Relaxed structures: Fe

The outermost plane of Fe on both faces of a (111) film of Fe was replaced by Mn, Ni or Ag. The film has 10 atoms in its cell. They relaxed, at the in-plane lattice that an earlier step gave it.

A (111) film of Fe, about 8 Å thick, spin-polarized, relaxed in PBE (VASP):
10
Lattice="4.0166 0 0 -2.0083 3.4785 0 0 0 20.3516" pbc="T T F"
Fe 2.008 1.159 6.607
Fe 0 2.319 7.367
Fe 0 0 8.041
Fe 2.008 1.159 8.947
Fe 0 2.319 9.772
Fe 0 0 10.58
Fe 2.008 1.159 11.405
Fe 0 2.319 12.311
Fe 0 0 12.985
Fe 2.008 1.159 13.745

A (111) film of Fe, about 8 Å thick, with Mn for the outermost Fe, spin-polarized, relaxed in PBE (VASP):
10
Lattice="4.0166 0 0 -2.0083 3.4785 0 0 0 20.1994" pbc="T T F"
Mn 2.008 1.159 6.261
Fe 0 2.319 7.342
Fe 0 0 7.948
Fe 2.008 1.159 8.831
Fe 0 2.319 9.694
Fe 0 0 10.505
Fe 2.008 1.159 11.368
Fe 0 2.319 12.251
Fe 0 0 12.857
Mn 2.008 1.159 13.938

A (111) film of Fe, about 8 Å thick, with Ni for the outermost Fe, spin-polarized, relaxed in PBE (VASP):
10
Lattice="4.0166 0 0 -2.0083 3.4785 0 0 0 20.1994" pbc="T T F"
Ni 2.008 1.159 6.536
Fe 0 2.319 7.192
Fe 0 0 7.976
Fe 2.008 1.159 8.856
Fe 0 2.319 9.687
Fe 0 0 10.512
Fe 2.008 1.159 11.343
Fe 0 2.319 12.223
Fe 0 0 13.007
Ni 2.008 1.159 13.663

A (111) film of Fe, about 8 Å thick, with Ag for the outermost Fe, spin-polarized, relaxed in PBE (VASP):
10
Lattice="4.0166 0 0 -2.0083 3.4785 0 0 0 20.1994" pbc="T T F"
Ag 2.008 1.159 6.043
Fe 0 2.319 7.334
Fe 0 0 7.996
Fe 2.008 1.159 8.777
Fe 0 2.319 9.712
Fe 0 0 10.488
Fe 2.008 1.159 11.423
Fe 0 2.319 12.203
Fe 0 0 12.865
Ag 2.008 1.159 14.157
